Orthorhombic Ba2CoVO6 from first principles

This crystal was derived from Ba2FeVO6 (Pmm2; itself made from BaTiO3 by substitution) by replacing Fe by Co.

How was it computed?
Our DFT code relaxed the cell in PBEsol, with our DFT code's soft PAW datasets, plane waves to 420 eV, Gaussian smearing of 0.1 eV. That geometry also served for AM05+U (VASP; U = 3.1 eV on V d, U = 4.3 eV on Fe d, U = 4 eV on Co d). A copy was also relaxed with the machine-learned potential PET-OMat-S.

Computing times, on virtual CPUs of a shared Intel Xeon (Granite Rapids) server
Method | k-points | One run
PBEsol (our DFT code) | 9×4×9 | 2.5 min on 2 CPUs
AM05+U (VASP) | 9×4×9 | not given
r2SCAN (our DFT code) | 9×4×9 | 5.6 min on 2 CPUs
HSE06 (our DFT code) | 5×3×5 | 4.5 min on 6 CPUs
PET-OMat-S | n/a | under 1 s on 1 CPU
One run is the wall time to compute the 10-atom cell from scratch, at fixed geometry with those k-points, plus any analysis of its bands, orbitals and charges, which differs between methods.

A machine-learned potential finds that this structure, once disturbed, distorts and gains at least 31 meV per atom. The density of states is a broadened average over interpolated bands, and can be 20% or more from the value at the Fermi level itself. Bulk Ba2CoVO6 was computed with parallel spins. At its relaxed geometry under PBEsol, the lower of two antiparallel starts ends within 15 meV per magnetic atom, so the true order is left open.

Where are the atoms?
The crystal is orthorhombic, Pmm2 (No. 25), with a = 3.820 Å, b = 8.064 Å, c = 3.980 Å. Its sites are O 1c (1/2, 0, 0.938), 2g (0, 0.225, 0.940), 1a (0, 0, 0.455), 1d (1/2, 1/2, 0.927), 1b (0, 1/2, 0.429); V 1a (0, 0, 0.881); Co 1b (0, 1/2, 0.929); Ba 2h (1/2, 0.262, 0.421).

What does the calculation predict?
Formation energy (eV/atom): PBEsol gives −2.345
Spin moment per atom (μB): PBEsol gives 0.30, AM05+U gives 0.32
Volume per atom (Å³): PBEsol gives 12.26, PET-OMat-S gives 13.34
Density of states at E_F (states/eV per atom): PBEsol gives 0.27, AM05+U gives 0.14

It has no band gap in PBEsol, and the states at the Fermi level are mainly Co d and O p.

What is known of its stability?
At 0 K, PET-OMat-S finds it unstable, with imaginary vibration at the zone centre (down to 297i cm⁻¹).